Relaxed structures: La2NiSiS6

In La2NiSiS6, every La atom was replaced by Y or Lu. Each began in the structure of La2NiSiS6, and the atoms and the lattice relaxed within its symmetry.

Lu2NiSiS6 (P4/mmm), unstable to distortion according to a learned potential, relaxed in PBEsol:
{"group": "P4/mmm", "cell": {"a": 4.441, "c": 8.972}, "sites": [["Lu", "2h", 0.5, 0.5, 0.2161], ["Ni", "1a", 0, 0, 0], ["S", "2e", 0, 0.5, 0.5], ["S", "2f", 0, 0.5, 0], ["S", "2g", 0, 0, 0.2489], ["Si", "1b", 0, 0, 0.5]]}

Lu2NiSiS6 (P4/mmm), held on the lattice of La2NiSiS6, relaxed in PBEsol:
{"group": "P4/mmm", "cell": {"a": 4.531, "c": 9.031}, "sites": [["Lu", "2h", 0.5, 0.5, 0.214], ["Ni", "1a", 0, 0, 0], ["S", "2e", 0, 0.5, 0.5], ["S", "2f", 0, 0.5, 0], ["S", "2g", 0, 0, 0.2481], ["Si", "1b", 0, 0, 0.5]]}
